Orthorhombic Cr6FeNi5 from first principles

This crystal was built from Mn6FeCo5 (Immm) by replacing Mn by Cr, then replacing Co by Ni.

The geometry is from PBEsol (VASP, 500 eV cutoff) under symmetry constraints. Single-point runs followed with r2SCAN (VASP) and SCAN+rVV10 (VASP). Values from the machine-learned potential PET-OMat-S follow a separate relaxation.

Computing times, on virtual CPUs of a shared Intel Xeon server
Method | k-points | One run
PBEsol (VASP) | 8×8×8 | 4.5 min on 16 CPUs
r2SCAN (VASP) | 8×8×8 | 9.7 min on 12 CPUs
SCAN+rVV10 (VASP) | 8×8×8 | 11 min on 16 CPUs
PET-OMat-S | n/a | under 1 s on 1 CPU
One run is the wall time to compute the 12-atom cell from scratch, at fixed geometry with those k-points, plus any analysis of its bands, orbitals and charges, which differs between methods.

A machine-learned potential finds that this structure, once disturbed, distorts and gains at least 210 meV per atom. SCAN+rVV10 is the meta-GGA SCAN with nonlocal correlation for dispersion forces. The density of states is a broadened average over interpolated bands, and can be 20% or more from the value at the Fermi level itself. The spins were started parallel, and another order may lie lower.

The crystal is orthorhombic (Immm). Its primitive cell in POSCAR format:
Cr6FeNi5
1.0
-4.0116 0 0
0 5.6265 0
2.0058 -2.8133 -6.0234
Cr Fe Ni
6 1 5
Direct
0 0.2498 0
0 0.7502 0
0.6652 0.915 0.3303
0.3348 0.085 0.6697
0.6652 0.4153 0.3303
0.3348 0.5847 0.6697
0.5 0 0
0.5 0.5 0
0.835 0.835 0.6701
0.165 0.165 0.3299
0.1687 0.6687 0.3374
0.8313 0.3313 0.6626

Property | Method and value
Formation energy (eV/atom) | PBEsol gives 0.297, PET-OMat-S gives 0.248
Spin moment per atom (μB) | PBEsol gives 1.29, r2SCAN gives 1.80, SCAN+rVV10 gives 1.82
Volume per atom (Å³) | PBEsol gives 11.33, PET-OMat-S gives 11.89
Density of states within 0.4 eV of E_F (states/eV per atom) | PBEsol gives 1.48, r2SCAN gives 0.94, SCAN+rVV10 gives 0.89

It has no band gap in PBEsol, and the states at the Fermi level are mainly Cr d and Ni d.

At 0 K, PET-OMat-S finds it unstable, with imaginary vibration at the zone centre (down to 58i cm⁻¹). In PBEsol it is unstable against its elements.